Relaxed structures: AgNCO

The amount of Cr in AgNCO was varied, by putting it in place of one Ag atom in cells of 32 and 16 atoms. In each cell the atoms and the lattice relaxed.

Cr substituting for Ag in AgNCO (Cmcm), 12.5% Cr, spin-polarized, relaxed in r2SCAN+D3(BJ):
32
Lattice="5.4451 -5.7321 -0.0857 1.5412 5.5142 6.2203 -1.3877 -5.1538 5.8325" pbc="T T T"
Cr 0 0 0
N 1.734 -2.735 1.395
O 1.592 -1.51 1.366
C 5.46 -4.295 1.536
Ag 2.029 -5.443 2.873
Ag 3.493 -0.109 3.067
Ag 0.277 -0.001 3.209
C 2.189 -6.983 4.321
O 3.86 -3.873 4.392
N 3.675 -2.673 4.552
O 1.972 1.701 4.576
N 1.741 2.912 4.592
O 0.022 -3.956 4.671
N 0.064 -2.713 4.713
C 0.122 -1.54 4.706
C 3.495 -1.515 4.684
Ag 2.206 -5.425 5.816
Ag 0.077 0.18 6.026
Ag 3.393 0.053 6.151
C 2.104 -3.857 7.283
C 5.477 -3.831 7.261
N 5.534 -2.659 7.254
O 5.577 -1.416 7.296
N 3.857 -8.283 7.375
O 3.626 -7.072 7.391
N 1.923 -2.699 7.415
O 1.739 -1.499 7.575
C 3.41 1.611 7.646
Ag 5.322 -5.371 8.758
C 0.138 -1.077 10.431
O 4.007 -3.861 10.601
N 3.864 -2.637 10.572

Cr substituting for Ag in AgNCO (Cmcm), 12.5% Cr, spin-polarized, relaxed in rVV10:
32
Lattice="5.4685 -5.9014 -0.1076 1.4539 5.6073 6.5046 -1.2407 -5.1409 5.9935" pbc="T T T"
Cr 0 0 0
N 1.75 -2.86 1.407
O 1.586 -1.624 1.437
C 5.405 -4.502 1.502
Ag 2.114 -5.521 2.943
Ag 3.461 -0.147 3.198
Ag 0.167 -0.023 3.277
C 2.335 -7.001 4.486
O 3.955 -3.861 4.502
N 3.707 -2.664 4.709
O 1.897 1.814 4.656
N 1.694 3.031 4.782
O 0.137 -3.935 4.943
C 0.15 -1.485 4.889
C 3.465 -1.51 4.871
N 0.114 -2.666 4.989
Ag 2.376 -5.475 6.023
Ag 0.107 0.233 6.249
Ag 3.306 0.04 6.368
N 5.567 -2.769 7.401
O 5.545 -1.5 7.448
C 5.532 -3.95 7.501
C 2.217 -3.925 7.52
N 3.988 -8.466 7.608
O 3.785 -7.249 7.734
N 1.975 -2.77 7.682
O 1.727 -1.574 7.889
C 3.347 1.567 7.904
Ag 5.514 -5.412 9.114
C 0.276 -0.933 10.889
O 4.096 -3.811 10.954
N 3.932 -2.575 10.983

Cr substituting for Ag in AgNCO (Cmcm), 25% Cr, spin-polarized, relaxed in r2SCAN+D3(BJ):
16
Lattice="1.892 -5.2194 -0.3091 3.746 0.3344 6.0115 -3.698 0.3538 5.9927" pbc="T T T"
Cr 0 0 0
C 1.717 -3.671 1.184
N 1.683 -2.494 1.316
Ag -0.38 0.102 3.146
O 4.023 -3.613 4.233
O -0.382 -3.754 4.685
C -0.146 -1.342 4.746
N -0.255 -2.51 4.851
Ag 0.024 0.344 6.002
N 2.196 -2.021 6.844
C 2.086 -3.19 6.949
O 2.322 -0.777 7.01
O -2.083 -0.918 7.462
Ag 2.32 -4.634 8.549
N 0.257 -2.037 10.379
C 0.223 -0.86 10.511

Cr substituting for Ag in AgNCO (Cmcm), 25% Cr, spin-polarized, relaxed in rVV10:
16
Lattice="1.9102 -5.2296 -0.3384 3.8499 0.3902 6.065 -3.8193 0.353 6.061" pbc="T T T"
Cr 0 0 0
C 1.728 -3.676 1.14
N 1.709 -2.494 1.305
Ag -0.413 0.084 3.157
O 4.11 -3.583 4.249
O -0.458 -3.769 4.755
C -0.191 -1.333 4.809
N -0.311 -2.507 4.964
Ag 0.015 0.372 6.063
N 2.252 -1.979 6.824
C 2.132 -3.154 6.978
O 2.399 -0.718 7.032
O -2.169 -0.904 7.539
Ag 2.354 -4.571 8.631
N 0.232 -1.993 10.483
C 0.213 -0.81 10.647
